Relaxed structures: InS

A uniaxial stress strained InS along [110]. Positive strain is tensile. The atoms and the rest of the lattice relaxed, so that the only stress is the imposed one.

InS (I4/mcm), -0.75% uniaxial strain along [110], relaxed in LDA (VASP):
{"group": "Fmmm", "cell": {"a": 6.486, "b": 10.629, "c": 10.745}, "sites": [["In", "8f", 0.25, 0.25, 0.25], ["In", "8g", 0.2499, 0, 0], ["S", "8h", 0, 0.1758, 0.5], ["S", "8i", 0, 0, 0.1743]]}

InS (I4/mcm), -1.5% uniaxial strain along [110], relaxed in LDA (VASP):
{"group": "Fmmm", "cell": {"a": 6.493, "b": 10.549, "c": 10.781}, "sites": [["In", "8f", 0.25, 0.25, 0.25], ["In", "8g", 0.2497, 0, 0.5], ["S", "8h", 0, 0.1768, 0], ["S", "8i", 0, 0, 0.3263]]}

InS (I4/mcm), -2.25% uniaxial strain along [110], relaxed in LDA (VASP):
{"group": "Fmmm", "cell": {"a": 6.501, "b": 10.468, "c": 10.818}, "sites": [["In", "8f", 0.25, 0.25, 0.25], ["In", "8g", 0.2496, 0, 0.5], ["S", "8h", 0, 0.1778, 0], ["S", "8i", 0, 0, 0.3269]]}

InS (I4/mcm), -2.25% uniaxial strain along [110], other dimensions held, relaxed in LDA (VASP):
{"group": "Fmmm", "cell": {"a": 6.479, "b": 10.468, "c": 10.709}, "sites": [["In", "8f", 0.25, 0.25, 0.25], ["In", "8g", 0.2497, 0, 0.5], ["S", "8h", 0, 0.1781, 0], ["S", "8i", 0, 0, 0.3251]]}
